Cubic Er4FeGa12 from first principles

The starting structure is Crystallography Open Database 4314515.

Method
VASP relaxed the atoms and the lattice in PBE, with PBE PAW potentials (Fe_pv, Ga_d, Er_3), a 520 eV cutoff, Gaussian smearing of 0.1 eV and 5×5×5 k-points along the computed cell's own vectors. The spins are collinear and spin–orbit coupling is left out, so no moment has an orbital part. An atom's moment is the part within a sphere round it, so the atoms' moments needn't add up to the cell's. In a test, such moments on V to Ni lay typically 0.2 to 0.4 μB from measured ordered moments.

Computing times, on virtual CPUs of a shared server
Method | k-points | Work | Runs | Total CPU time
PBE (VASP) | 5×5×5 | 1 cell of 17 atoms, relaxed | 2 | 50 min
A total includes any relaxation, mostly from another method's geometry, and further runs for band edges, spin states, other properties or references, whose cells and meshes can differ.

The 4f electrons of Er are frozen in the core, as in Er³⁺, so no computed moment includes theirs. By Hund's rules the free ion has 9 μB, from spin and orbit together, and a crystal's field can lower that. The PBE formation energy is against the pure elements, each relaxed by the same method, and has no fitted corrections. In a test on known compounds, such values lay typically 0.05 eV per atom from measured enthalpies, and over 0.18 in one case of ten. It doesn't show whether the crystal is stable against other compounds.

Structure
The crystal is cubic (Im-3m). Its 17-atom cell in fractional coordinates:
a, b, c = 7.407, 7.407, 7.407 Å; α, β, γ = 109.47°, 109.47°, 109.47°
Fe 0 0 0
Ga 0.5 0.75 0.25
Ga 0.75 0.5 0.25
Ga 0.5 0.25 0.75
Ga 0.25 0.5 0.75
Ga 0.25 0.75 0.5
Ga 0.75 0.25 0.5
Ga 0 0.2848 0.2848
Ga 0.2848 0 0.2848
Ga 0 0.7152 0.7152
Ga 0.7152 0 0.7152
Ga 0.2848 0.2848 0
Ga 0.7152 0.7152 0
Er 0.5 0.5 0.5
Er 0.5 0 0
Er 0 0 0.5
Er 0 0.5 0

Spin moments in μB, without the 4f electrons of Er, in the same order of atoms:
PBE: 1.49 0.00 0.00 0.00 0.00 0.00 0.00 −0.01 −0.01 −0.01 −0.01 −0.01 −0.01 −0.01 −0.01 −0.01 −0.01

Results
Net spin moment of the 17-atom cell, without the 4f electrons of Er: PBE gives 1.35 μB
Formation energy: PBE gives −0.513 eV/atom
Volume: PBE gives 18.40 Å³ per atom

In PBE the state given has parallel spins, and no gap or one of under 0.1 eV. Its spins started with sizes of 3 μB on Fe. The crystal was relaxed from a start with parallel spins. No other order was tried, so the true one is left open. The relaxation kept the symmetry of the atoms and their starting spins. Any distortions of under 0.02 Å were then averaged out.

Experiment
The measured lattice constant a is 8.472 Å at 298 K (Drake et al., 2009), while PBE gives 8.553 Å.